Relaxed structures: MgSiAs2

In MgSiAs2, a fraction x of the Si atoms was replaced by Ge. Every composition used one cell of 8 atoms with 2 of these sites, and the atoms and the lattice relaxed.

MgSiAs2 (I-42d), relaxed in vdW-DF3-opt2 (Quantum ESPRESSO):
{"group": "I-42d", "cell": {"a": 5.945, "c": 10.771}, "sites": [["As", "8d", 0.2162, 0.75, 0.625], ["Mg", "4a", 0, 0, 0], ["Si", "4b", 0, 0, 0.5]]}

Mg2SiGeAs4 (I-4), relaxed in vdW-DF3-opt2 (Quantum ESPRESSO):
{"group": "I-4", "cell": {"a": 5.967, "c": 10.987}, "sites": [["As", "8g", 0.222, 0.756, 0.6219], ["Ge", "2d", 0, 0.5, 0.75], ["Mg", "2a", 0, 0, 0], ["Mg", "2c", 0, 0.5, 0.25], ["Si", "2b", 0, 0, 0.5]]}

MgGeAs2 (I-42d), relaxed in vdW-DF3-opt2 (Quantum ESPRESSO):
{"group": "I-42d", "cell": {"a": 5.99, "c": 11.2}, "sites": [["As", "8d", 0.2277, 0.75, 0.625], ["Ge", "4b", 0, 0, 0.5], ["Mg", "4a", 0, 0, 0]]}
